Relaxed structures: In3P2As

The amount of Sb in In3P2As was varied, by putting it in place of one P atom (site 3 of 4) in cells of 48, 24 and 12 atoms. In each cell the atoms and the lattice relaxed.

In3P2As (Pm), relaxed in r2SCAN:
{"group": "Pm", "cell": {"a": 7.314, "b": 4.225, "c": 10.34, "beta": 90.04}, "sites": [["As", "1a", 0.3326, 0, 0.4145], ["As", "1b", 0.5022, 0.5, 0.7535], ["In", "1a", 0.3272, 0, 0.6689], ["In", "1a", 0.6735, 0, 0.3335], ["In", "1a", 0.9989, 0, 0.9979], ["In", "1b", 0.16, 0.5, 0.3273], ["In", "1b", 0.5008, 0.5, 0.008], ["In", "1b", 0.8392, 0.5, 0.6643], ["P", "1a", 0.6694, 0, 0.086], ["P", "1a", 0.9978, 0, 0.7497], ["P", "1b", 0.1639, 0.5, 0.0798], ["P", "1b", 0.8345, 0.5, 0.4165]]}

In3P2As (Pm), relaxed in HSE06:
{"group": "Pm", "cell": {"a": 7.312, "b": 4.22, "c": 10.338, "beta": 90.0}, "sites": [["As", "1a", 0.3326, 0, 0.5855], ["As", "1b", 0.5022, 0.5, 0.2465], ["In", "1a", 0.327, 0, 0.3311], ["In", "1a", 0.6737, 0, 0.6666], ["In", "1a", 0.9989, 0, 0.002], ["In", "1b", 0.1599, 0.5, 0.6728], ["In", "1b", 0.5008, 0.5, 0.9919], ["In", "1b", 0.8394, 0.5, 0.3357], ["P", "1a", 0.6694, 0, 0.914], ["P", "1a", 0.9978, 0, 0.2502], ["P", "1b", 0.1639, 0.5, 0.9201], ["P", "1b", 0.8344, 0.5, 0.5836]]}

Sb substituting for P (site 3 of 4) in In3P2As (Pm), 6.25% Sb, relaxed in r2SCAN:
48
Lattice="-7.3447 8.4829 -0.0057 -7.3447 -8.4829 -0.0057 -7.3367 0 10.3873" pbc="T T T"
In -7.358 -4.242 0.019
In -14.702 0 0.014
P -7.337 -0.029 2.543
As -11.025 2.121 2.538
P -7.337 4.271 2.543
P -7.36 -4.241 2.597
As -11.007 -2.112 2.575
P -14.705 -0.001 2.591
As -3.648 2.121 2.553
As -11.007 6.353 2.575
In -8.51 2.121 3.291
In -12.279 -4.251 3.426
In -12.289 0.001 3.446
In -4.934 0.009 3.432
In -12.289 4.241 3.446
In -8.519 -6.362 3.481
In -8.527 -2.117 3.476
In -8.527 6.359 3.476
P -15.902 -2.096 6.045
P -15.886 2.121 6.047
As -12.189 -4.226 6.066
P -8.558 -2.145 6.051
As -12.301 -0.028 6.084
As -4.844 -0.015 6.072
Sb -8.566 2.121 6.054
As -12.301 4.27 6.084
In -9.703 -4.253 6.919
In -17.048 0.011 6.914
In -13.339 -6.362 7.041
In -13.529 -2.161 6.977
In -9.841 -0.149 6.987
In -13.506 2.121 6.99
In -9.841 4.391 6.987
In -13.529 6.403 6.977
P -17.133 -4.213 9.535
P -13.47 -2.145 9.538
P -17.104 0.005 9.483
P -9.788 -0.029 9.54
P -17.104 4.237 9.483
P -13.47 6.387 9.538
P -13.461 -6.362 9.587
P -13.48 2.121 9.551
In -18.355 -2.092 10.328
In -11.01 -2.15 10.333
In -18.341 2.121 10.303
In -11.011 2.121 10.298
In -14.674 -0.024 10.368
In -14.674 4.265 10.368

Sb substituting for P (site 3 of 4) in In3P2As (Pm), 6.25% Sb, relaxed in PBEsol:
48
Lattice="-7.3094 8.4435 -0.0086 -7.3094 -8.4435 -0.0086 -7.2973 0 10.3367" pbc="T T T"
In -7.323 -4.222 0.017
In -14.632 0 0.009
P -7.302 -0.03 2.528
As -10.97 2.111 2.521
As -3.626 2.111 2.536
P -7.302 4.252 2.528
P -7.325 -4.221 2.582
As -10.952 -2.103 2.557
P -14.635 -0.001 2.573
As -10.952 6.325 2.557
In -8.465 2.111 3.272
In -12.221 -4.233 3.404
In -12.231 0 3.424
In -4.912 0.011 3.412
In -12.231 4.221 3.424
In -8.474 -6.333 3.464
In -8.483 -2.108 3.458
In -8.483 6.329 3.458
As -12.126 -4.207 6.032
P -15.822 -2.087 6.01
P -8.513 -2.134 6.018
As -4.817 -0.015 6.04
P -15.806 2.111 6.013
Sb -8.521 2.111 6.023
As -12.24 -0.028 6.052
As -12.24 4.25 6.052
In -9.651 -4.233 6.883
In -13.463 -2.153 6.943
In -16.96 0.011 6.875
In -13.463 6.375 6.943
In -13.271 -6.333 7.008
In -9.791 -0.15 6.951
In -13.441 2.111 6.958
In -9.791 4.372 6.951
P -17.017 0.005 9.432
P -17.017 4.217 9.432
P -13.394 -6.333 9.542
P -17.046 -4.193 9.483
P -13.401 -2.136 9.49
P -9.736 -0.028 9.492
P -13.413 2.111 9.506
P -13.401 6.357 9.49
In -18.249 2.111 10.246
In -10.954 2.111 10.241
In -18.263 -2.082 10.27
In -10.953 -2.14 10.278
In -14.601 -0.024 10.314
In -14.601 4.246 10.314

Sb substituting for P (site 3 of 4) in In3P2As (Pm), 6.25% Sb, relaxed in HSE06:
48
Lattice="-7.3426 8.4758 -0.0025 -7.3426 -8.4758 -0.0025 -7.339 0 10.382" pbc="T T T"
In -7.355 -4.238 0.021
In -14.697 0 0.019
P -7.336 -0.028 2.546
As -11.022 2.119 2.54
P -7.336 4.266 2.546
P -7.359 -4.237 2.598
As -11.005 -2.111 2.576
P -14.702 -0.001 2.595
As -3.648 2.119 2.553
As -11.005 6.349 2.576
In -8.509 2.119 3.294
In -12.278 -4.247 3.428
In -12.288 0 3.446
In -4.936 0.009 3.431
In -12.288 4.238 3.446
In -8.518 -6.357 3.482
In -8.525 -2.116 3.477
In -8.525 6.354 3.477
P -15.9 -2.094 6.048
As -12.189 -4.223 6.068
P -8.557 -2.144 6.051
As -12.297 -0.028 6.085
As -4.847 -0.015 6.07
P -15.884 2.119 6.05
Sb -8.566 2.119 6.054
As -12.297 4.266 6.085
In -9.704 -4.249 6.918
In -17.046 0.011 6.916
In -13.341 -6.357 7.041
In -13.529 -2.158 6.978
In -9.838 -0.149 6.985
In -13.506 2.119 6.989
In -9.838 4.387 6.985
In -13.529 6.396 6.978
P -17.131 -4.21 9.533
P -13.47 -2.142 9.537
P -17.102 0.004 9.483
P -9.789 -0.028 9.536
P -13.479 2.119 9.548
P -17.102 4.233 9.483
P -13.47 6.38 9.537
P -13.461 -6.357 9.585
In -18.354 -2.091 10.324
In -11.011 -2.147 10.327
In -18.34 2.119 10.301
In -11.012 2.119 10.293
In -14.675 -0.023 10.366
In -14.675 4.26 10.366

Sb substituting for P (site 3 of 4) in In3P2As (Pm), 12.5% Sb, relaxed in r2SCAN:
24
Lattice="-7.3823 4.263 -0.0001 7.3823 4.263 0.0001 -0.0001 -4.263 -10.4359" pbc="T T T"
P 0.004 -0.031 -7.874
As 3.705 2.132 -7.866
P 0.004 4.294 -7.874
As -3.71 2.132 -7.84
In -1.172 2.132 -7.14
In 2.415 0.016 -6.972
In 2.415 4.247 -6.972
In -1.196 -2.132 -6.938
Sb -1.229 2.132 -4.375
As 2.452 -0.007 -4.324
P 6.167 2.132 -4.347
As 2.452 4.27 -4.324
In 1.313 2.132 -3.367
In 4.906 4.146 -3.41
In -2.476 4.38 -3.411
In 1.181 6.395 -3.406
P 1.238 2.132 -0.825
P 4.925 4.238 -0.848
P -2.457 4.288 -0.848
P 1.211 6.395 -0.836
In -3.687 2.132 -0.088
In 0.002 0.015 -0.011
In 3.679 2.132 -0.015
In 0.002 4.248 -0.011

Sb substituting for P (site 3 of 4) in In3P2As (Pm), 12.5% Sb, relaxed in PBEsol:
24
Lattice="-7.3438 4.2487 -0.0012 7.3438 4.2487 0.0012 -0.0016 -4.2487 -10.3972" pbc="T T T"
P 0.001 -0.032 -7.846
As -3.693 2.124 -7.809
As 3.686 2.124 -7.842
P 0.001 4.281 -7.846
In -1.162 2.124 -7.12
In -1.188 -2.124 -6.912
In 2.4 0.019 -6.949
In 2.4 4.23 -6.949
Sb -1.226 2.124 -4.363
As 2.437 -0.01 -4.309
P 6.134 2.124 -4.332
As 2.437 4.258 -4.309
In 4.884 4.128 -3.393
In -2.459 4.37 -3.394
In 1.172 6.373 -3.386
In 1.311 2.124 -3.348
P 1.229 2.124 -0.82
P 4.898 4.224 -0.844
P -2.445 4.274 -0.845
P 1.202 6.373 -0.828
In -3.667 2.124 -0.094
In 0.002 0.014 -0.011
In 3.66 2.124 -0.016
In 0.002 4.235 -0.011

Sb substituting for P (site 3 of 4) in In3P2As (Pm), 12.5% Sb, relaxed in HSE06:
24
Lattice="-7.376 4.259 0.0003 7.376 4.259 -0.0003 0.0005 -4.259 -10.435" pbc="T T T"
P 0.004 -0.03 -7.872
As 3.702 2.129 -7.866
P 0.004 4.289 -7.872
As -3.705 2.129 -7.841
In -1.171 2.129 -7.136
In 2.412 0.016 -6.973
In 2.412 4.243 -6.973
In -1.194 -2.129 -6.937
Sb -1.227 2.129 -4.373
As 2.45 -0.007 -4.324
P 6.162 2.129 -4.346
As 2.45 4.266 -4.324
In 1.31 2.129 -3.365
In 4.904 4.142 -3.41
In -2.472 4.376 -3.41
In 1.179 6.388 -3.405
P 1.237 2.129 -0.825
P 4.922 4.235 -0.85
P -2.454 4.283 -0.85
P 1.21 6.388 -0.836
In -3.684 2.129 -0.088
In 0.002 0.014 -0.01
In 3.677 2.129 -0.019
In 0.002 4.245 -0.01

Sb substituting for P (site 3 of 4) in In3P2As (Pm), 25% Sb, relaxed in r2SCAN:
12
Lattice="0 -4.2981 0 -7.448 0 0.0005 0.0007 0 -10.5458" pbc="T T T"
P -7.419 0 -8.007
As -3.741 -2.149 -7.932
In -1.189 -2.149 -7.22
In -5.007 0 -7.04
Sb -1.233 -2.149 -4.426
As -4.983 0 -4.37
In -6.129 -2.149 -3.392
In -2.578 0 -3.362
P -6.195 -2.149 -0.84
P -2.49 0 -0.804
In -3.738 -2.149 -0.02
In -7.431 0 -0.04

Sb substituting for P (site 3 of 4) in In3P2As (Pm), 25% Sb, relaxed in PBEsol:
12
Lattice="0 -4.2732 0 -7.4211 0 0.0023 0.0032 0 -10.5091" pbc="T T T"
P -7.39 0 -7.979
As -3.724 -2.137 -7.905
In -1.182 -2.137 -7.2
In -4.991 0 -7.016
Sb -1.223 -2.137 -4.416
As -4.964 0 -4.356
In -6.107 -2.137 -3.37
In -2.572 0 -3.343
P -6.172 -2.137 -0.831
P -2.478 0 -0.799
In -3.725 -2.137 -0.021
In -7.404 0 -0.038

Sb substituting for P (site 3 of 4) in In3P2As (Pm), 25% Sb, relaxed in HSE06:
12
Lattice="0 -4.2953 0 -7.4396 0 0.0012 0.0017 0 -10.5353" pbc="T T T"
P -7.414 0 -7.996
As -3.736 -2.148 -7.924
In -1.187 -2.148 -7.206
In -5.003 0 -7.033
Sb -1.232 -2.148 -4.418
As -4.976 0 -4.364
In -6.121 -2.148 -3.39
In -2.568 0 -3.364
P -6.19 -2.148 -0.838
P -2.487 0 -0.806
In -3.733 -2.148 -0.023
In -7.423 0 -0.038
